Relaxed structures: K2TlCl3

One point defect at a time was put into K2TlCl3: Cl vacancy (site 2 of 2); Tl-on-K antisite; K-on-Tl antisite. The perfect cell has 30 atoms. Its lattice was held, and the atoms relaxed.

K2TlCl3 (Immm), relaxed in r2SCAN+rVV10:
{"group": "Immm", "cell": {"a": 4.421, "b": 6.276, "c": 13.381}, "sites": [["Cl", "2d", 0, 0.5, 0], ["Cl", "4j", 0, 0.5, 0.3274], ["K", "4i", 0, 0, 0.3352], ["Tl", "2a", 0, 0, 0]]}

A neutral Cl vacancy (site 2 of 2) in K2TlCl3 (Immm), 30-atom cell, spin-polarized, relaxed in HSE06:
29
Lattice="6.7846 3.1995 -6.8054 6.7846 3.1995 6.8054 9.0461 -6.3989 0" pbc="T T T"
K 8.986 0.161 -4.603
K 13.534 -0.036 -4.527
Cl 9.055 3.271 -4.486
Cl 13.539 -3.213 -4.417
Cl 11.156 -0.054 -2.469
Cl 6.81 -0.065 -2.37
Cl 15.831 0 -2.336
K 6.802 3.184 -2.28
K 11.308 3.199 -2.255
K 11.424 -3.155 -2.141
Cl 9.046 -3.199 -0.055
Cl 13.645 -3.21 0.023
Tl 4.523 0 -0.004
Tl 9.15 -0.011 -0.044
Tl 22.512 0.011 -0.044
Cl 9.042 3.189 -0.023
Cl 13.573 3.21 -0.023
Cl 18.016 3.21 0.023
Tl 13.919 0.005 0.166
Tl 17.742 -0.005 0.166
K 6.844 3.038 2.203
K 11.308 3.199 2.227
K 11.343 -3.164 2.279
Cl 6.775 -0.072 2.319
Cl 11.338 0.014 2.388
Cl 13.721 -3.146 4.337
Cl 9.02 3.264 4.435
K 9.028 0.016 4.525
K 13.453 -0.044 4.664

A neutral Cl vacancy (site 2 of 2) in K2TlCl3 (Immm), 30-atom cell, spin-polarized, relaxed in PBEsol:
29
Lattice="6.6477 3.134 -6.6694 6.6477 3.134 6.6694 8.8635 -6.2679 0" pbc="T T T"
K 8.819 0.114 -4.507
Cl 13.264 -3.146 -4.371
K 13.269 -0.028 -4.447
Cl 8.87 3.186 -4.416
Cl 10.959 -0.032 -2.377
Cl 6.668 -0.052 -2.301
Cl 15.511 0 -2.261
K 6.66 3.119 -2.23
K 11.079 3.134 -2.208
K 11.173 -3.094 -2.119
Cl 8.864 -3.134 -0.037
Cl 13.354 -3.135 0.016
Tl 4.432 0 -0.007
Tl 8.939 -0.002 -0.032
Tl 22.083 0.002 -0.032
Cl 8.857 3.14 -0.023
Cl 13.302 3.128 -0.023
Cl 17.668 3.135 0.016
Tl 13.591 0.004 0.159
Tl 17.432 -0.004 0.159
K 11.105 -3.106 2.222
K 6.692 3.02 2.163
K 11.079 3.134 2.177
Cl 6.641 -0.052 2.253
Cl 11.11 0.012 2.299
Cl 13.415 -3.102 4.292
K 8.851 0.015 4.44
Cl 8.843 3.186 4.368
K 13.202 -0.039 4.55

A neutral Cl vacancy (site 2 of 2) in K2TlCl3 (Immm), 30-atom cell, spin-polarized, relaxed in r2SCAN:
29
Lattice="6.7078 3.1698 -6.7502 6.7078 3.1698 6.7502 8.9438 -6.3395 0" pbc="T T T"
K 8.895 0.122 -4.571
K 13.397 -0.031 -4.508
Cl 8.943 3.225 -4.468
Cl 13.388 -3.187 -4.385
Cl 11.065 -0.031 -2.439
Cl 6.741 -0.056 -2.337
Cl 15.652 0 -2.311
K 6.727 3.157 -2.252
K 11.18 3.17 -2.245
K 11.269 -3.126 -2.143
Cl 8.944 -3.17 -0.041
Cl 13.472 -3.173 0.014
Tl 4.472 0 -0.011
Tl 9.041 0.003 -0.032
Tl 22.263 -0.003 -0.032
Cl 8.947 3.173 -0.024
Cl 13.412 3.167 -0.024
Cl 17.831 3.173 0.014
Tl 13.738 0.002 0.188
Tl 17.566 -0.002 0.188
K 11.198 -3.139 2.243
K 6.756 3.047 2.18
K 11.18 3.17 2.213
Cl 6.709 -0.055 2.282
Cl 11.207 0.018 2.365
Cl 13.53 -3.139 4.311
Cl 8.91 3.226 4.413
K 8.925 0.013 4.498
K 13.327 -0.044 4.608

A neutral Cl vacancy (site 2 of 2) in K2TlCl3 (Immm), 30-atom cell, spin-polarized, relaxed in r2SCAN+rVV10:
29
Lattice="6.631 3.1379 -6.6905 6.631 3.1379 6.6905 8.8413 -6.2759 0" pbc="T T T"
K 13.252 -0.029 -4.469
K 8.8 0.117 -4.539
Cl 13.24 -3.155 -4.351
Cl 8.839 3.191 -4.421
Cl 10.958 -0.024 -2.408
Cl 6.661 -0.049 -2.33
Cl 15.472 0 -2.283
K 6.648 3.127 -2.226
K 11.052 3.138 -2.226
K 11.13 -3.098 -2.133
Cl 8.841 -3.138 -0.034
Cl 13.307 -3.14 0.011
Tl 4.421 0 -0.016
Tl 8.934 0.004 -0.032
Tl 22.011 -0.004 -0.032
Cl 8.848 3.145 -0.027
Cl 13.256 3.131 -0.027
Cl 17.638 3.14 0.011
Tl 13.569 0 0.206
Tl 17.376 0 0.206
K 11.061 -3.109 2.221
K 6.673 3.021 2.152
K 11.052 3.138 2.187
Cl 6.634 -0.053 2.269
Cl 11.074 0.017 2.34
Cl 13.356 -3.114 4.282
Cl 8.811 3.187 4.36
K 8.824 0.011 4.465
K 13.184 -0.04 4.558

A neutral Tl-on-K antisite in K2TlCl3 (Immm), 30-atom cell, relaxed in HSE06:
30
Lattice="6.7846 3.1995 -6.8054 6.7846 3.1995 6.8054 9.0461 -6.3989 0" pbc="T T T"
Cl 11.255 0.003 -6.762
Tl 6.791 3.195 -6.8
K 13.569 0 -4.565
Cl 13.567 -3.192 -4.469
K 9.028 0.002 -4.534
Cl 9.046 3.199 -4.466
Cl 6.766 0.056 -2.354
K 15.83 -3.173 -2.255
Cl 11.313 -0.012 -2.336
Cl 15.825 0.012 -2.336
K 11.308 3.173 -2.255
K 11.314 -3.204 -2.245
Cl 9.099 -3.203 0.044
Cl 13.577 -3.194 0.003
Tl 4.517 0.004 0.005
Tl 9.036 -0.003 0
Tl 13.569 0 -0.023
Tl 18.102 0.003 0
Cl 9.046 3.199 -0.003
Cl 13.562 3.194 0.003
K 6.794 3.189 2.249
K 11.299 3.21 2.249
K 11.326 -3.201 2.271
Cl 6.787 -0.008 2.337
Cl 11.27 0.006 2.314
Cl 15.868 -0.006 2.314
Cl 13.587 -3.255 4.452
Tl 13.569 0 4.525
Cl 9.046 3.199 4.468
K 9.039 0.004 4.56

A neutral Tl-on-K antisite in K2TlCl3 (Immm), 30-atom cell, relaxed in PBEsol:
30
Lattice="6.6477 3.134 -6.6694 6.6477 3.134 6.6694 8.8635 -6.2679 0" pbc="T T T"
Tl 6.652 3.132 -6.665
Cl 11.04 0.001 -6.637
K 13.295 0 -4.481
Cl 13.292 -3.131 -4.396
K 8.846 -0.002 -4.447
Cl 8.864 3.134 -4.392
Cl 6.631 0.042 -2.285
Cl 11.085 -0.011 -2.274
Cl 15.506 0.011 -2.274
K 11.08 -3.139 -2.198
K 15.509 -3.11 -2.206
K 11.082 3.11 -2.206
Cl 8.903 -3.135 0.033
Cl 13.3 -3.131 0.003
Tl 4.427 0.002 0.005
Tl 8.854 -0.003 -0.003
Tl 13.295 0 -0.016
Tl 17.737 0.003 -0.003
Cl 8.864 3.134 -0.004
Cl 13.291 3.131 0.003
K 11.097 -3.132 2.223
K 6.654 3.13 2.202
K 11.073 3.138 2.202
Cl 6.651 -0.003 2.273
Cl 11.05 0.003 2.256
Cl 15.541 -0.003 2.256
Cl 13.312 -3.176 4.385
Tl 13.295 0 4.44
Cl 8.864 3.134 4.396
K 8.863 0.005 4.472

A neutral Tl-on-K antisite in K2TlCl3 (Immm), 30-atom cell, relaxed in r2SCAN:
30
Lattice="6.7078 3.1698 -6.7502 6.7078 3.1698 6.7502 8.9438 -6.3395 0" pbc="T T T"
Cl 11.125 0.002 -6.703
Tl 6.713 3.168 -6.746
K 8.921 -0.001 -4.499
K 13.416 0 -4.533
Cl 13.412 -3.163 -4.43
Cl 8.944 3.17 -4.426
Cl 11.185 -0.016 -2.32
Cl 15.647 0.016 -2.32
Cl 6.683 0.058 -2.339
K 11.185 -3.176 -2.221
K 15.649 -3.138 -2.232
K 11.182 3.138 -2.232
Cl 8.999 -3.172 0.047
Cl 13.423 -3.166 0.004
Tl 4.467 0.002 0.004
Tl 8.926 -0.005 -0.009
Tl 13.416 0 -0.013
Tl 17.905 0.005 -0.009
Cl 8.944 3.17 -0.008
Cl 13.409 3.166 0.004
K 6.719 3.161 2.222
K 11.168 3.178 2.222
K 11.202 -3.169 2.252
Cl 6.712 -0.007 2.321
Cl 11.139 0.006 2.296
Cl 15.692 -0.006 2.296
Cl 13.44 -3.228 4.411
Cl 8.944 3.17 4.429
K 8.939 0.006 4.529
Tl 13.416 0 4.502

A neutral Tl-on-K antisite in K2TlCl3 (Immm), 30-atom cell, relaxed in r2SCAN+rVV10:
30
Lattice="6.631 3.1379 -6.6905 6.631 3.1379 6.6905 8.8413 -6.2759 0" pbc="T T T"
Tl 6.636 3.136 -6.685
Cl 10.993 0.003 -6.64
K 8.815 -0.002 -4.459
K 13.262 0 -4.498
Cl 13.257 -3.13 -4.385
Cl 8.841 3.138 -4.379
Cl 11.056 -0.02 -2.306
Cl 15.468 0.02 -2.306
Cl 6.6 0.063 -2.325
K 11.056 -3.146 -2.197
K 15.468 -3.101 -2.209
K 11.056 3.101 -2.209
Cl 13.269 -3.135 0.005
Tl 4.415 0.002 0.005
Tl 8.82 -0.007 -0.014
Tl 13.262 0 -0.009
Tl 17.704 0.007 -0.014
Cl 8.841 3.138 -0.012
Cl 13.255 3.135 0.005
Cl 8.9 -3.14 0.05
K 11.078 -3.136 2.232
K 6.645 3.129 2.197
K 11.037 3.147 2.197
Cl 6.636 -0.007 2.306
Cl 11.008 0.006 2.278
Cl 15.516 -0.006 2.278
Cl 13.293 -3.201 4.366
Cl 8.841 3.138 4.384
K 8.836 0.008 4.494
Tl 13.262 0 4.469

A neutral K-on-Tl antisite in K2TlCl3 (Immm), 30-atom cell, relaxed in HSE06:
{"group": "C2/m", "cell": {"a": 15.002, "b": 13.611, "c": 11.081, "beta": 119.48}, "sites": [["Cl", "2c", 0, 0, 0.5], ["Cl", "4h", 0, 0.3276, 0.5], ["Cl", "4i", 0.0986, 0.5, 0.8982], ["Cl", "4i", 0.1971, 0, 0.2943], ["Cl", "8j", 0.099, 0.169, 0.9016], ["Cl", "8j", 0.2001, 0.3283, 0.3002], ["K", "2a", 0, 0, 0], ["K", "4g", 0, 0.3343, 0], ["K", "8j", 0.1002, 0.1651, 0.3996], ["K", "8j", 0.1992, 0.3336, 0.8003], ["Tl", "4i", 0.1014, 0.5, 0.4021], ["Tl", "4i", 0.1998, 0, 0.8008]]}

A neutral K-on-Tl antisite in K2TlCl3 (Immm), 30-atom cell, relaxed in PBEsol:
{"group": "C2/m", "cell": {"a": 14.699, "b": 13.339, "c": 10.856, "beta": 119.49}, "sites": [["Cl", "2c", 0, 0, 0.5], ["Cl", "4h", 0, 0.329, 0.5], ["Cl", "4i", 0.099, 0.5, 0.8987], ["Cl", "4i", 0.1981, 0, 0.2958], ["Cl", "8j", 0.0992, 0.1682, 0.9011], ["Cl", "8j", 0.1998, 0.3294, 0.3], ["K", "2a", 0, 0, 0], ["K", "4g", 0, 0.3347, 0], ["K", "8j", 0.1004, 0.165, 0.4002], ["K", "8j", 0.199, 0.3337, 0.8002], ["Tl", "4i", 0.101, 0.5, 0.4017], ["Tl", "4i", 0.2, 0, 0.8006]]}

A neutral K-on-Tl antisite in K2TlCl3 (Immm), 30-atom cell, relaxed in r2SCAN:
{"group": "C2/m", "cell": {"a": 14.838, "b": 13.5, "c": 10.963, "beta": 119.38}, "sites": [["Cl", "2c", 0, 0, 0.5], ["Cl", "4h", 0, 0.3273, 0.5], ["Cl", "4i", 0.0983, 0.5, 0.8979], ["Cl", "4i", 0.1972, 0, 0.2939], ["Cl", "8j", 0.099, 0.1689, 0.9016], ["Cl", "8j", 0.1999, 0.3279, 0.3002], ["K", "2a", 0, 0, 0], ["K", "4g", 0, 0.3345, 0], ["K", "8j", 0.1003, 0.1646, 0.3998], ["K", "8j", 0.1989, 0.3338, 0.8003], ["Tl", "4i", 0.1016, 0.5, 0.4027], ["Tl", "4i", 0.2003, 0, 0.8007]]}

A neutral K-on-Tl antisite in K2TlCl3 (Immm), 30-atom cell, relaxed in r2SCAN+rVV10:
{"group": "C2/m", "cell": {"a": 14.672, "b": 13.381, "c": 10.842, "beta": 119.31}, "sites": [["Cl", "2c", 0, 0, 0.5], ["Cl", "4h", 0, 0.3267, 0.5], ["Cl", "4i", 0.098, 0.5, 0.8976], ["Cl", "4i", 0.1971, 0, 0.2932], ["Cl", "8j", 0.0989, 0.1691, 0.9017], ["Cl", "8j", 0.1999, 0.3275, 0.3002], ["K", "2a", 0, 0, 0], ["K", "4g", 0, 0.3348, 0], ["K", "8j", 0.1004, 0.1642, 0.3998], ["K", "8j", 0.1987, 0.3339, 0.8004], ["Tl", "4i", 0.1018, 0.5, 0.4032], ["Tl", "4i", 0.2007, 0, 0.8007]]}
